Relaxed structures: Ti3C2Ge

Biaxial strain was applied to Ti3C2Ge in the (0001) plane. Positive strain is tensile. The atoms and the rest of the lattice relaxed, so that the only stress is the imposed one.

Ti3C2Ge (P63/mmc), -1.6% biaxial strain in the (0001) plane, relaxed in PBEsol (GPAW):
{"group": "P6_3/mmc", "cell": {"a": 3.018, "c": 17.884}, "sites": [["C", "4f", "1/3", "2/3", 0.0714], ["Ge", "2b", 0, 0, 0.25], ["Ti", "2a", 0, 0, 0], ["Ti", "4f", "1/3", "2/3", 0.633]]}

Ti3C2Ge (P63/mmc), -0.8% biaxial strain in the (0001) plane, relaxed in PBEsol (GPAW):
{"group": "P6_3/mmc", "cell": {"a": 3.043, "c": 17.798}, "sites": [["C", "4f", "1/3", "2/3", 0.0715], ["Ge", "2b", 0, 0, 0.25], ["Ti", "2a", 0, 0, 0], ["Ti", "4f", "1/3", "2/3", 0.6329]]}

Ti3C2Ge (P63/mmc), +0.8% biaxial strain in the (0001) plane, relaxed in PBEsol (GPAW):
{"group": "P6_3/mmc", "cell": {"a": 3.092, "c": 17.632}, "sites": [["C", "4f", "1/3", "2/3", 0.0717], ["Ge", "2b", 0, 0, 0.25], ["Ti", "2a", 0, 0, 0], ["Ti", "4f", "1/3", "2/3", 0.6327]]}

Ti3C2Ge (P63/mmc), +1.6% biaxial strain in the (0001) plane, relaxed in PBEsol (GPAW):
{"group": "P6_3/mmc", "cell": {"a": 3.116, "c": 17.552}, "sites": [["C", "4f", "1/3", "2/3", 0.0719], ["Ge", "2b", 0, 0, 0.25], ["Ti", "2a", 0, 0, 0], ["Ti", "4f", "1/3", "2/3", 0.6326]]}

Ti3C2Ge (P63/mmc), +1.6% biaxial strain in the (0001) plane, other dimensions held, relaxed in PBEsol (GPAW):
{"group": "P6_3/mmc", "cell": {"a": 3.116, "c": 17.714}, "sites": [["C", "4f", "1/3", "2/3", 0.0717], ["Ge", "2b", 0, 0, 0.25], ["Ti", "2a", 0, 0, 0], ["Ti", "4f", "1/3", "2/3", 0.6322]]}
